Trigonal SnHfTi2O8 from first principles

SnHfTi2O8 was derived from GeSi3O8 (P3m1; itself made from SiO2 by substitution) by replacing Ge by Sn, then replacing Si by Hf, then replacing 66.7% of the Hf by Ti in an ordered pattern.

The geometry is from PBEsol (VASP, 520 eV cutoff) under symmetry constraints. Single-point runs followed with MS2 (VASP). Values from the machine-learned potential MACE-MPA-0+D3(BJ) follow a separate relaxation.

Computing times, on virtual CPUs of a shared server
Method | k-points | One run
PBEsol (VASP) | 5×5×3 | 3.1 min on 2 CPUs
MS2 (VASP) | 5×5×3 | 12 min on 2 CPUs
MACE-MPA-0+D3(BJ) | n/a | under 1 s on 1 CPU
One run is the wall time to compute the 12-atom cell from scratch, at fixed geometry with those k-points, plus any analysis of its bands, orbitals and charges, which differs between methods.

{"space_group": "P3m1 (No. 156)", "abc_angstrom": [6.099, 6.099, 9.951], "angles": [90, 90, 120], "sites": [["O", "3d", 0.161, 0.3219, 0.0028], ["O", "3d", 0.1725, 0.3451, 0.5016], ["O", "1b", 0.3333, 0.6667, 0.7441], ["O", "1a", 0, 0, 0.2428], ["Hf", "1a", 0, 0, 0.437], ["Ti", "1a", 0, 0, 0.0614], ["Ti", "1b", 0.3333, 0.6667, 0.5633], ["Sn", "1b", 0.3333, 0.6667, 0.9381]]}

Property | PBEsol | MACE-MPA-0+D3(BJ) | MS2
Band gap (eV) | 3.77 | n/a | 4.14
Formation energy (eV/atom) | −2.680 | −2.731 | n/a
Volume per atom (Å³) | 26.71 | 27.37 | n/a
Harmonic-mean hole mass (m_e) | 1.54 | n/a | 1.59

In PBEsol the gap is indirect; the valence edge is mainly O p; the conduction edge is mainly Ti d and Sn s.

At 0 K, MACE-MPA-0+D3(BJ) finds it unstable, with imaginary vibration at the zone centre (down to 78i cm⁻¹).